Crystal record: Cr3CuN (Pm-3m)

This crystal was derived from Mn3AgN (Pm-3m) by replacing Mn by Cr, then replacing Ag by Cu.

How was it computed?
We optimised the atoms and lattice with plane-wave PBEsol in VASP, keeping the symmetry. For comparison we relaxed it with the machine-learned potential PET-OMat-S and PBE (our DFT code).

Computing times, on virtual CPUs of a shared Intel Xeon (Granite Rapids) server
Method | k-points | One run
PBEsol (VASP) | 8×8×4 | not given
PBE (our DFT code) | 8×8×4 | 17 s on 1 CPU
r2SCAN (our DFT code) | 8×8×4 | 39 s on 1 CPU
HSE03 (our DFT code) | 5×5×2 | 99 s on 2 CPUs
PET-OMat-S | n/a | under 1 s on 1 CPU
One run is the wall time to compute the 10-atom cell from scratch, at fixed geometry with those k-points, plus any analysis of its bands, orbitals and charges, which differs between methods.

The properties listed below are for a state with no moment on Cr. The density of states is a broadened average over interpolated bands, and can be 20% or more from the value at the Fermi level itself. A review of the runs doubts the volume per atom, density of states and formation energy from r2SCAN (our DFT code), HSE03 (our DFT code) and PBE (our DFT code), as a missing or small moment may come from starting with too little spin, or none.

What does the calculation predict?
Property | PBEsol | PET-OMat-S | PBE
Formation energy (eV/atom) | −0.156 | −0.108 | −0.069
Volume per atom (Å³) | 10.48 | 10.82 | 10.85
Bulk modulus (GPa) | n/a | 193 | n/a
Density of states within 0.4 eV of E_F (states/eV per atom) | 1.20 | n/a | 1.24

It has no band gap in PBEsol, and the states at the Fermi level are mainly Cr d.

What is known of its stability?
At 0 K, PET-OMat-S finds it unstable, with imaginary vibration at the zone centre (down to 42i cm⁻¹).

Where are the atoms?
{"space_group": "Pm-3m (No. 221)", "abc_angstrom": [3.743, 3.743, 3.743], "angles": [90, 90, 90], "sites": [["N", "1b", 0.5, 0.5, 0.5], ["Cr", "3c", 0, 0.5, 0.5], ["Cu", "1a", 0, 0, 0]]}